Relaxed structures: CdPbSe2

In CdPbSe2 at 2 GPa, every Cd atom was replaced by Mg, Zn or Hg. Each began in the structure of CdPbSe2, and the atoms and the lattice relaxed at 2 GPa within its symmetry.

CdPbSe2 (P4mm), at 2 GPa, relaxed in rVV10 (our DFT code):
{"group": "P4mm", "cell": {"a": 5.297, "c": 3.869}, "sites": [["Cd", "1b", 0.5, 0.5, 0.7788], ["Pb", "1a", 0, 0, 0.3504], ["Se", "2c", 0, 0.5, 0.9354]]}

CdPbSe2 (P4mm), at 2 GPa, relaxed in vdW-DF-cx (SIESTA):
{"group": "P4mm", "cell": {"a": 5.211, "c": 3.758}, "sites": [["Cd", "1b", 0.5, 0.5, 0.7219], ["Pb", "1a", 0, 0, 0.383], ["Se", "2c", 0, 0.5, 0.9476]]}

MgPbSe2 (P4mm), at 2 GPa, relaxed in rVV10 (our DFT code):
{"group": "P4mm", "cell": {"a": 5.18, "c": 3.968}, "sites": [["Mg", "1b", 0.5, 0.5, 0.8578], ["Pb", "1a", 0, 0, 0.3343], ["Se", "2c", 0, 0.5, 0.904]]}

MgPbSe2 (P4mm), at 2 GPa, relaxed in vdW-DF-cx (SIESTA):
{"group": "P4mm", "cell": {"a": 5.159, "c": 3.869}, "sites": [["Mg", "1b", 0.5, 0.5, 0.7968], ["Pb", "1a", 0, 0, 0.3582], ["Se", "2c", 0, 0.5, 0.9225]]}

ZnPbSe2 (P4mm), at 2 GPa, relaxed in rVV10 (our DFT code):
{"group": "P4mm", "cell": {"a": 5.103, "c": 3.91}, "sites": [["Pb", "1a", 0, 0, 0.3711], ["Se", "2c", 0, 0.5, 0.8768], ["Zn", "1b", 0.5, 0.5, 0.8752]]}

ZnPbSe2 (P4mm), at 2 GPa, relaxed in vdW-DF-cx (SIESTA):
{"group": "P4mm", "cell": {"a": 5.089, "c": 3.825}, "sites": [["Pb", "1a", 0, 0, 0.3725], ["Se", "2c", 0, 0.5, 0.8737], ["Zn", "1b", 0.5, 0.5, 0.88]]}

HgPbSe2 (P4mm), at 2 GPa, relaxed in rVV10 (our DFT code) (doubtful: the k-mesh, or the interpolation on it, may be too coarse):
{"group": "P4mm", "cell": {"a": 5.428, "c": 3.704}, "sites": [["Hg", "1b", 0.5, 0.5, 0.8763], ["Pb", "1a", 0, 0, 0.358], ["Se", "2c", 0, 0.5, 0.8829]]}

HgPbSe2 (P4mm), at 2 GPa, relaxed in vdW-DF-cx (SIESTA):
{"group": "P4mm", "cell": {"a": 5.326, "c": 3.732}, "sites": [["Hg", "1b", 0.5, 0.5, 0.8024], ["Pb", "1a", 0, 0, 0.3668], ["Se", "2c", 0, 0.5, 0.9154]]}
